Relaxed structures: InGa3Al2As6

In InGa3Al2As6, one Ga atom in 12 (site 1 of 2) was replaced by Zn or Tl. All runs used one cell of 48 atoms, in which the atoms and the lattice relaxed.

InGa3Al2As6 (C2), relaxed in r2SCAN:
{"group": "C2", "cell": {"a": 12.816, "b": 5.743, "c": 8.12, "beta": 108.27}, "sites": [["Al", "4c", 0.167, 0.1671, 0.3298], ["As", "4c", 0.0011, 0.4035, 0.7615], ["As", "4c", 0.1665, 0.9133, 0.0829], ["As", "4c", 0.1752, 0.9335, 0.5884], ["Ga", "2a", 0, 0.6643, 0], ["Ga", "4c", 0.1686, 0.1661, 0.839], ["In", "2b", 0, 0.6686, 0.5]]}

InGa3Al2As6 (C2), relaxed in PBEsol:
{"group": "C2", "cell": {"a": 12.792, "b": 5.733, "c": 8.108, "beta": 108.24}, "sites": [["Al", "4c", 0.167, 0.1668, 0.3297], ["As", "4c", 0.0011, 0.404, 0.7616], ["As", "4c", 0.1664, 0.9128, 0.0827], ["As", "4c", 0.175, 0.9336, 0.5886], ["Ga", "2a", 0, 0.6646, 0], ["Ga", "4c", 0.1685, 0.1662, 0.8392], ["In", "2b", 0, 0.6684, 0.5]]}

InGa3Al2As6 (C2), relaxed in r2SCAN+D3(BJ):
{"group": "C2", "cell": {"a": 12.754, "b": 5.716, "c": 8.082, "beta": 108.26}, "sites": [["Al", "4c", 0.167, 0.1669, 0.3297], ["As", "4c", 0.0011, 0.4035, 0.7615], ["As", "4c", 0.1665, 0.9131, 0.0829], ["As", "4c", 0.1753, 0.9338, 0.5886], ["Ga", "2a", 0, 0.6644, 0], ["Ga", "4c", 0.1686, 0.1662, 0.8392], ["In", "2b", 0, 0.6688, 0.5]]}

Zn substituting for Ga (site 1 of 2) in InGa3Al2As6 (C2), 1 in 12, relaxed in r2SCAN:
{"group": "C2", "cell": {"a": 16.195, "b": 11.504, "c": 12.815, "beta": 108.26}, "sites": [["Al", "4c", 0.1638, 0.6666, 0.6681], ["Al", "4c", 0.1642, 0.9164, 0.1673], ["Al", "4c", 0.1654, 0.1665, 0.6652], ["Al", "4c", 0.1654, 0.4164, 0.1667], ["As", "4c", 0.041, 0.0438, 0.167], ["As", "4c", 0.0414, 0.7938, 0.666], ["As", "4c", 0.0414, 0.2933, 0.6668], ["As", "4c", 0.0417, 0.5427, 0.1662], ["As", "4c", 0.1174, 0.0493, 0.4987], ["As", "4c", 0.1191, 0.5489, 0.4988], ["As", "4c", 0.1193, 0.7982, 0.9994], ["As", "4c", 0.1194, 0.2978, 0.9988], ["As", "4c", 0.2049, 0.7842, 0.3255], ["As", "4c", 0.2052, 0.0336, 0.8241], ["As", "4c", 0.2064, 0.5327, 0.8254], ["As", "4c", 0.2067, 0.2842, 0.3249], ["Ga", "2a", 0, 0.1673, 0], ["Ga", "2a", 0, 0.6675, 0], ["Ga", "2b", 0, 0.4168, 0.5], ["Ga", "4c", 0.0787, 0.6672, 0.3304], ["Ga", "4c", 0.0803, 0.9149, 0.8304], ["Ga", "4c", 0.0806, 0.4169, 0.8315], ["Ga", "4c", 0.0818, 0.1669, 0.3329], ["In", "4c", 0.2484, 0.9176, 0.5003], ["In", "4c", 0.2499, 0.6652, 0.0005], ["Zn", "2b", 0, 0.9149, 0.5]]}

Zn substituting for Ga (site 1 of 2) in InGa3Al2As6 (C2), 1 in 12, relaxed in PBEsol:
{"group": "C2", "cell": {"a": 16.166, "b": 11.483, "c": 12.791, "beta": 108.24}, "sites": [["Al", "4c", 0.1636, 0.6668, 0.6682], ["Al", "4c", 0.1641, 0.9165, 0.1674], ["Al", "4c", 0.1654, 0.1666, 0.6651], ["Al", "4c", 0.1655, 0.4165, 0.1669], ["As", "4c", 0.0409, 0.044, 0.167], ["As", "4c", 0.0411, 0.7945, 0.6654], ["As", "4c", 0.0413, 0.2934, 0.6668], ["As", "4c", 0.0416, 0.5429, 0.1662], ["As", "4c", 0.1167, 0.0485, 0.4986], ["As", "4c", 0.119, 0.5487, 0.4987], ["As", "4c", 0.1193, 0.798, 0.9994], ["As", "4c", 0.1194, 0.2976, 0.9988], ["As", "4c", 0.2047, 0.7842, 0.326], ["As", "4c", 0.205, 0.0336, 0.8242], ["As", "4c", 0.2063, 0.5326, 0.8256], ["As", "4c", 0.2066, 0.2842, 0.3254], ["Ga", "2a", 0, 0.1672, 0], ["Ga", "2a", 0, 0.6673, 0], ["Ga", "2b", 0, 0.4165, 0.5], ["Ga", "4c", 0.0785, 0.6671, 0.3305], ["Ga", "4c", 0.0802, 0.9148, 0.8305], ["Ga", "4c", 0.0805, 0.4168, 0.8316], ["Ga", "4c", 0.0817, 0.1667, 0.3332], ["In", "4c", 0.2483, 0.9179, 0.5003], ["In", "4c", 0.2499, 0.6652, 0.0005], ["Zn", "2b", 0, 0.9146, 0.5]]}

Zn substituting for Ga (site 1 of 2) in InGa3Al2As6 (C2), 1 in 12, relaxed in r2SCAN+D3(BJ):
{"group": "C2", "cell": {"a": 16.116, "b": 11.45, "c": 12.753, "beta": 108.25}, "sites": [["Al", "4c", 0.1638, 0.6666, 0.6681], ["Al", "4c", 0.1642, 0.9164, 0.1673], ["Al", "4c", 0.1654, 0.1666, 0.6652], ["Al", "4c", 0.1654, 0.4165, 0.1667], ["As", "4c", 0.041, 0.0439, 0.167], ["As", "4c", 0.0414, 0.7939, 0.666], ["As", "4c", 0.0415, 0.2934, 0.6668], ["As", "4c", 0.0417, 0.5428, 0.1662], ["As", "4c", 0.1172, 0.0492, 0.4986], ["As", "4c", 0.119, 0.5488, 0.4987], ["As", "4c", 0.1192, 0.7982, 0.9994], ["As", "4c", 0.1194, 0.2978, 0.9988], ["As", "4c", 0.2048, 0.7841, 0.3255], ["As", "4c", 0.2051, 0.0335, 0.824], ["As", "4c", 0.2064, 0.5326, 0.8253], ["As", "4c", 0.2066, 0.2841, 0.3249], ["Ga", "2a", 0, 0.1672, 0], ["Ga", "2a", 0, 0.6674, 0], ["Ga", "2b", 0, 0.4166, 0.5], ["Ga", "4c", 0.0786, 0.6671, 0.3305], ["Ga", "4c", 0.0802, 0.9149, 0.8304], ["Ga", "4c", 0.0806, 0.4169, 0.8315], ["Ga", "4c", 0.0817, 0.1669, 0.3329], ["In", "4c", 0.2483, 0.9175, 0.5003], ["In", "4c", 0.2499, 0.6651, 0.0005], ["Zn", "2b", 0, 0.9147, 0.5]]}

Tl substituting for Ga (site 1 of 2) in InGa3Al2As6 (C2), 1 in 12, relaxed in r2SCAN:
{"group": "C2", "cell": {"a": 16.295, "b": 11.535, "c": 12.874, "beta": 108.32}, "sites": [["Al", "4c", 0.1637, 0.9164, 0.1671], ["Al", "4c", 0.1659, 0.4165, 0.165], ["Al", "4c", 0.1664, 0.6634, 0.6695], ["Al", "4c", 0.1665, 0.1696, 0.6684], ["As", "4c", 0.0411, 0.0443, 0.1663], ["As", "4c", 0.0413, 0.2939, 0.6664], ["As", "4c", 0.0421, 0.5408, 0.165], ["As", "4c", 0.0445, 0.784, 0.6794], ["As", "4c", 0.1183, 0.5489, 0.4991], ["As", "4c", 0.1194, 0.7972, 0.0012], ["As", "4c", 0.1195, 0.2977, 0.9983], ["As", "4c", 0.1276, 0.0585, 0.4985], ["As", "4c", 0.2045, 0.7851, 0.3248], ["As", "4c", 0.2051, 0.0339, 0.8245], ["As", "4c", 0.207, 0.2854, 0.3231], ["As", "4c", 0.2071, 0.5311, 0.8267], ["Ga", "2a", 0, 0.1683, 0], ["Ga", "2a", 0, 0.6668, 0], ["Ga", "2b", 0, 0.4183, 0.5], ["Ga", "4c", 0.0806, 0.4164, 0.8313], ["Ga", "4c", 0.0812, 0.6636, 0.3291], ["Ga", "4c", 0.0813, 0.917, 0.8354], ["Ga", "4c", 0.0816, 0.1705, 0.3293], ["In", "4c", 0.248, 0.4159, 0.4993], ["In", "4c", 0.25, 0.1655, 0.9997], ["Tl", "2b", 0, 0.916, 0.5]]}

Tl substituting for Ga (site 1 of 2) in InGa3Al2As6 (C2), 1 in 12, relaxed in PBEsol:
{"group": "C2", "cell": {"a": 16.271, "b": 11.512, "c": 12.85, "beta": 108.31}, "sites": [["Al", "4c", 0.1636, 0.9165, 0.1672], ["Al", "4c", 0.1659, 0.4167, 0.165], ["Al", "4c", 0.1664, 0.1698, 0.6686], ["Al", "4c", 0.1665, 0.6635, 0.6695], ["As", "4c", 0.041, 0.0445, 0.1661], ["As", "4c", 0.0411, 0.294, 0.6662], ["As", "4c", 0.042, 0.5409, 0.1649], ["As", "4c", 0.0443, 0.7843, 0.6791], ["As", "4c", 0.1182, 0.5487, 0.499], ["As", "4c", 0.1194, 0.7969, 0.0011], ["As", "4c", 0.1195, 0.2974, 0.9982], ["As", "4c", 0.1276, 0.058, 0.4985], ["As", "4c", 0.2044, 0.785, 0.3252], ["As", "4c", 0.2049, 0.0339, 0.8247], ["As", "4c", 0.2069, 0.2854, 0.3233], ["As", "4c", 0.207, 0.531, 0.8269], ["Ga", "2a", 0, 0.1683, 0], ["Ga", "2a", 0, 0.6666, 0], ["Ga", "2b", 0, 0.4181, 0.5], ["Ga", "4c", 0.0804, 0.4163, 0.8313], ["Ga", "4c", 0.0812, 0.917, 0.8355], ["Ga", "4c", 0.0812, 0.6635, 0.3293], ["Ga", "4c", 0.0815, 0.1704, 0.3294], ["In", "4c", 0.2479, 0.4159, 0.4992], ["In", "4c", 0.25, 0.1655, 0.9997], ["Tl", "2b", 0, 0.9161, 0.5]]}

Tl substituting for Ga (site 1 of 2) in InGa3Al2As6 (C2), 1 in 12, relaxed in r2SCAN+D3(BJ):
{"group": "C2", "cell": {"a": 16.217, "b": 11.48, "c": 12.812, "beta": 108.32}, "sites": [["Al", "4c", 0.1636, 0.9165, 0.1671], ["Al", "4c", 0.1659, 0.4166, 0.165], ["Al", "4c", 0.1664, 0.1697, 0.6685], ["Al", "4c", 0.1665, 0.6634, 0.6695], ["As", "4c", 0.0411, 0.0444, 0.1662], ["As", "4c", 0.0413, 0.294, 0.6664], ["As", "4c", 0.0421, 0.5408, 0.165], ["As", "4c", 0.0445, 0.784, 0.6795], ["As", "4c", 0.1183, 0.5489, 0.4991], ["As", "4c", 0.1194, 0.7972, 0.0012], ["As", "4c", 0.1195, 0.2977, 0.9983], ["As", "4c", 0.1276, 0.0585, 0.4985], ["As", "4c", 0.2045, 0.785, 0.3248], ["As", "4c", 0.205, 0.0339, 0.8244], ["As", "4c", 0.2069, 0.2853, 0.3229], ["As", "4c", 0.2071, 0.531, 0.8266], ["Ga", "2a", 0, 0.1683, 0], ["Ga", "2a", 0, 0.6667, 0], ["Ga", "2b", 0, 0.4182, 0.5], ["Ga", "4c", 0.0805, 0.4164, 0.8313], ["Ga", "4c", 0.0812, 0.9171, 0.8354], ["Ga", "4c", 0.0812, 0.6635, 0.3292], ["Ga", "4c", 0.0815, 0.1705, 0.3293], ["In", "4c", 0.248, 0.4158, 0.4992], ["In", "4c", 0.25, 0.6654, 0.0003], ["Tl", "2b", 0, 0.9158, 0.5]]}
